Relaxed structures: Al2PAs

In Al2PAs, one P atom in 7 was replaced by N, S or Se. All runs used one cell of 28 atoms, in which the atoms and the lattice relaxed.

N substituting for P in Al2PAs (R3m), 1 in 7, relaxed in PBEsol (VASP):
{"group": "R3", "cell": {"a": 10.263, "c": 19.023}, "sites": [["Al", "3a", 0, 0, 0.1037], ["Al", "3a", 0, 0, 0.6277], ["Al", "9b", 0.0451, 0.2376, 0.7878], ["Al", "9b", 0.053, 0.2373, 0.2935], ["Al", "9b", 0.1398, 0.7137, 0.1249], ["Al", "9b", 0.1712, 0.7059, 0.633], ["As", "3a", 0, 0, 0.5006], ["As", "9b", 0.0449, 0.229, 0.164], ["As", "9b", 0.146, 0.7114, 0.5044], ["N", "3a", 0, 0, 0.9999], ["P", "9b", 0.0546, 0.2474, 0.6643], ["P", "9b", 0.1406, 0.7225, 0.0009]]}

S substituting for P in Al2PAs (R3m), 1 in 7, relaxed in PBEsol (VASP):
{"group": "R3", "cell": {"a": 10.406, "c": 19.284}, "sites": [["Al", "3a", 0, 0, 0.3725], ["Al", "3a", 0, 0, 0.8753], ["Al", "9b", 0.046, 0.8089, 0.5437], ["Al", "9b", 0.0489, 0.8038, 0.0401], ["Al", "9b", 0.1422, 0.4281, 0.8779], ["Al", "9b", 0.1446, 0.429, 0.3729], ["As", "3a", 0, 0, 0.4992], ["As", "9b", 0.0471, 0.8109, 0.1661], ["As", "9b", 0.143, 0.4278, 0.5003], ["P", "9b", 0.0491, 0.8106, 0.6664], ["P", "9b", 0.1417, 0.4282, 0.0003], ["S", "3a", 0, 0, 0.0002]]}

Se substituting for P in Al2PAs (R3m), 1 in 7, relaxed in PBEsol (VASP):
{"group": "R3", "cell": {"a": 10.444, "c": 19.35}, "sites": [["Al", "3a", 0, 0, 0.3725], ["Al", "3a", 0, 0, 0.8705], ["Al", "9b", 0.0462, 0.8097, 0.5443], ["Al", "9b", 0.051, 0.797, 0.0415], ["Al", "9b", 0.1427, 0.428, 0.8776], ["Al", "9b", 0.143, 0.4287, 0.3726], ["As", "3a", 0, 0, 0.4993], ["As", "9b", 0.0478, 0.8102, 0.167], ["As", "9b", 0.1417, 0.4259, 0.4996], ["P", "9b", 0.0472, 0.8109, 0.6668], ["P", "9b", 0.1422, 0.4301, 0.9998], ["Se", "3a", 0, 0, 0.0004]]}
